Relaxed structures: Pb4Sb

In Pb4Sb, one Pb atom in 28 (next to 10 Pb and 2 Sb) was replaced by Al, In or Sn. All runs used one cell of 35 atoms, in which the atoms and the lattice relaxed.

Pb4Sb (P-1), relaxed in PBE:
{"group": "P-1", "cell": {"a": 3.666, "b": 6.292, "c": 7.333, "alpha": 79.73, "beta": 75.62, "gamma": 74.08}, "sites": [["Pb", "2i", 0.0918, 0.1967, 0.6133], ["Pb", "2i", 0.2891, 0.6166, 0.8061], ["Sb", "1d", 0.5, 0, 0]]}

Al substituting for Pb (next to 10 Pb and 2 Sb) in Pb4Sb (P-1), 1 in 28, relaxed in PBE (doubtful: the cells may differ in a second way, such as a distortion that only some of them made, so their differences needn't come from the stated change):
35
Lattice="7.2823 0.044 6.627 6.0989 9.1772 -0.3216 -4.7978 7.3069 7.3018" pbc="T T T"
Pb 2.47 3.603 1.194
Pb 5.241 5.572 2.35
Pb 5.486 9.224 2.701
Pb -0.604 3.604 2.914
Pb 7.951 7.143 3.946
Al 2.011 2.051 4.094
Pb 2.054 5.42 4.177
Pb 1.951 9.166 4.175
Pb 10.56 9.226 4.843
Pb 4.727 3.567 5.27
Pb 4.756 7.361 5.534
Pb 4.552 11.047 5.493
Pb -1.286 5.544 5.844
Pb -1.232 9.116 5.799
Sb 7.497 9.708 6.127
Sb 7.223 1.529 6.653
Sb 7.245 5.543 6.769
Sb 1.301 3.578 6.853
Sb 1.393 7.204 6.865
Sb 1.303 11.069 7.012
Sb 1.217 14.882 6.99
Pb 9.743 7.444 7.786
Pb 10.067 11.008 7.913
Pb 3.877 5.354 8.154
Pb 3.904 9.227 8.276
Pb 3.766 12.89 8.278
Pb -2.252 7.408 8.868
Pb 6.67 14.617 9.286
Pb 6.589 7.329 9.448
Pb 6.625 10.991 9.43
Pb 0.614 9.155 9.597
Pb 9.226 12.965 10.873
Pb 3.252 7.323 11.058
Pb 3.198 10.95 11.324
Pb 6.064 12.834 12.391

In substituting for Pb (next to 10 Pb and 2 Sb) in Pb4Sb (P-1), 1 in 28, relaxed in PBE (doubtful: the cells may differ in a second way, such as a distortion that only some of them made, so their differences needn't come from the stated change):
35
Lattice="7.3131 0.0466 6.7525 6.1075 9.1405 -0.3042 -4.7312 7.2433 7.3458" pbc="T T T"
Pb 2.543 3.646 1.242
Pb 5.427 9.093 2.525
Pb 5.298 5.505 2.577
Pb -0.61 3.625 2.795
Pb 8.01 7.394 3.983
In 2.053 1.814 4.165
Pb 2.016 5.458 4.304
Pb 1.976 9.117 4.29
Pb 10.871 9.149 5.106
Pb 4.711 10.957 5.436
Pb 4.773 3.632 5.502
Pb 4.81 7.364 5.564
Pb -1.208 5.434 5.805
Pb -1.239 9.071 5.827
Sb 7.392 9.363 6.712
Sb 7.439 12.497 6.655
Sb 7.308 1.732 6.818
Sb 7.349 5.584 6.756
Sb 1.338 7.279 7.025
Sb 1.364 14.37 7.014
Sb 1.337 11.239 7.059
Pb 9.877 7.385 8.034
Pb 10.089 10.961 8.003
Pb 3.909 5.493 8.285
Pb 3.831 9.169 8.323
Pb 4.031 12.756 8.381
Pb -2.201 7.196 8.599
Pb 6.628 7.35 9.497
Pb 6.792 14.576 9.459
Pb 6.687 10.93 9.637
Pb 0.611 9.094 9.77
Pb 9.398 12.836 10.902
Pb 3.311 7.312 11.334
Pb 3.241 10.936 11.328
Pb 5.956 12.785 12.532

Sn substituting for Pb (next to 10 Pb and 2 Sb) in Pb4Sb (P-1), 1 in 28, relaxed in PBE (doubtful: the cells may differ in a second way, such as a distortion that only some of them made, so their differences needn't come from the stated change):
35
Lattice="7.2908 0.0472 6.6817 6.0948 9.1589 -0.3068 -4.7977 7.3072 7.3568" pbc="T T T"
Pb 2.552 3.664 1.19
Pb 5.285 5.541 2.418
Pb 5.409 9.156 2.601
Pb -0.618 3.67 2.83
Pb 7.951 7.255 3.96
Sn 1.97 1.917 4.139
Pb 2.044 5.418 4.288
Pb 1.903 9.142 4.285
Pb 10.599 9.198 5.03
Pb 4.811 3.589 5.391
Pb 4.59 11.012 5.447
Pb 4.771 7.357 5.529
Pb -1.248 5.466 5.77
Pb -1.279 9.09 5.868
Sb 7.394 9.577 6.541
Sb 7.296 1.521 6.642
Sb 7.29 5.528 6.741
Sb 7.338 12.655 6.785
Sb 1.293 7.193 6.971
Sb 1.268 14.851 7.013
Sb 1.283 11.105 7.072
Pb 9.778 7.423 7.955
Pb 10.063 11.026 8.027
Pb 3.831 5.409 8.18
Pb 3.853 9.217 8.26
Pb 3.785 12.892 8.302
Pb -2.157 7.365 8.766
Pb 6.599 7.365 9.431
Pb 6.672 14.648 9.477
Pb 6.536 11.01 9.595
Pb 0.65 9.167 9.721
Pb 9.232 12.916 10.929
Pb 3.306 7.323 11.133
Pb 3.24 11.003 11.335
Pb 6.044 12.895 12.528
